Relaxed structures: SrPb2Te3

In SrPb2Te3, a fraction x of the Te atoms was replaced by Se. Every composition used one cell of 12 atoms with 6 of these sites, and the atoms and the lattice relaxed.

SrPb2Te3 (C2/m), relaxed in HSE06 (VASP):
{"group": "C2/m", "cell": {"a": 8.053, "b": 14.005, "c": 4.656, "beta": 125.32}, "sites": [["Pb", "4g", 0, 0.3338, 0], ["Sr", "2a", 0, 0, 0], ["Te", "2d", 0, 0.5, 0.5], ["Te", "4h", 0, 0.1708, 0.5]]}

SrPb2Te3 (started in C2/m), relaxed in PBEsol (GPAW):
{"group": "Immm", "cell": {"a": 4.595, "b": 6.489, "c": 13.831}, "sites": [["Pb", "4i", 0, 0, 0.3342], ["Sr", "2a", 0, 0, 0], ["Te", "2d", 0, 0.5, 0], ["Te", "4j", 0, 0.5, 0.3288]]}

SrPb2Te2Se (C2), relaxed in PBEsol (GPAW):
{"group": "C2", "cell": {"a": 7.811, "b": 13.573, "c": 7.799, "beta": 109.26}, "sites": [["Pb", "4c", 0.2365, 0.4119, 0.7488], ["Pb", "4c", 0.2481, 0.5843, 0.2494], ["Se", "2a", 0, 0.4209, 0], ["Se", "2b", 0, 0.2451, 0.5], ["Sr", "4c", 0.2305, 0.2561, 0.2498], ["Te", "2a", 0, 0.0745, 0], ["Te", "2a", 0, 0.7508, 0], ["Te", "2b", 0, 0.5838, 0.5], ["Te", "2b", 0, 0.9202, 0.5]]}

SrPb2Te2Se (C2), relaxed in r2SCAN (VASP):
{"group": "C2", "cell": {"a": 7.926, "b": 13.775, "c": 7.916, "beta": 109.24}, "sites": [["Pb", "4c", 0.2375, 0.4127, 0.7513], ["Pb", "4c", 0.2489, 0.5844, 0.2508], ["Se", "2a", 0, 0.4189, 0], ["Se", "2b", 0, 0.2452, 0.5], ["Sr", "4c", 0.2309, 0.2561, 0.2508], ["Te", "2a", 0, 0.0757, 0], ["Te", "2a", 0, 0.7505, 0], ["Te", "2b", 0, 0.5835, 0.5], ["Te", "2b", 0, 0.9198, 0.5]]}

Sr2Pb4Te3Se3 (C2/m), relaxed in HSE06 (VASP):
{"group": "C2/m", "cell": {"a": 7.84, "b": 13.593, "c": 7.816, "beta": 109.07}, "sites": [["Pb", "8j", 0.2442, 0.3329, 0.255], ["Se", "2b", 0, 0.5, 0], ["Se", "4h", 0, 0.3299, 0.5], ["Sr", "4i", 0.2243, 0.5, 0.7445], ["Te", "2c", 0, 0, 0.5], ["Te", "4g", 0, 0.1665, 0]]}

Sr2Pb4Te3Se3 (C2/m), relaxed in PBEsol (GPAW):
{"group": "C2/m", "cell": {"a": 7.746, "b": 13.425, "c": 7.727, "beta": 109.09}, "sites": [["Pb", "8j", 0.2439, 0.3332, 0.2545], ["Se", "2b", 0, 0.5, 0], ["Se", "4h", 0, 0.3287, 0.5], ["Sr", "4i", 0.2237, 0.5, 0.7434], ["Te", "2c", 0, 0, 0.5], ["Te", "4g", 0, 0.1661, 0]]}

Sr2Pb4Te3Se3 (C2/m), relaxed in r2SCAN (VASP):
{"group": "C2/m", "cell": {"a": 7.858, "b": 13.62, "c": 7.838, "beta": 109.1}, "sites": [["Pb", "8j", 0.2443, 0.1672, 0.7551], ["Se", "2c", 0, 0, 0.5], ["Se", "4g", 0, 0.1699, 0], ["Sr", "4i", 0.2241, 0, 0.2445], ["Te", "2b", 0, 0.5, 0], ["Te", "4h", 0, 0.3336, 0.5]]}

Sr2Pb4TeSe5 (C2), relaxed in PBEsol (GPAW):
{"group": "C2", "cell": {"a": 7.586, "b": 13.18, "c": 7.584, "beta": 109.33}, "sites": [["Pb", "4c", 0.2419, 0.5842, 0.2546], ["Pb", "4c", 0.2424, 0.4115, 0.7453], ["Se", "2a", 0, 0.4176, 0], ["Se", "2a", 0, 0.751, 0], ["Se", "2b", 0, 0.245, 0.5], ["Se", "2b", 0, 0.5824, 0.5], ["Se", "2b", 0, 0.9214, 0.5], ["Sr", "4c", 0.243, 0.7562, 0.7443], ["Te", "2a", 0, 0.079, 0]]}

Sr2Pb4TeSe5 (C2), relaxed in r2SCAN (VASP):
{"group": "C2", "cell": {"a": 7.687, "b": 13.355, "c": 7.687, "beta": 109.32}, "sites": [["Pb", "4c", 0.2426, 0.0838, 0.756], ["Pb", "4c", 0.2428, 0.9118, 0.2467], ["Se", "2a", 0, 0.0833, 0], ["Se", "2a", 0, 0.4204, 0], ["Se", "2a", 0, 0.7453, 0], ["Se", "2b", 0, 0.2512, 0.5], ["Se", "2b", 0, 0.9169, 0.5], ["Sr", "4c", 0.2429, 0.2561, 0.2444], ["Te", "2b", 0, 0.5794, 0.5]]}
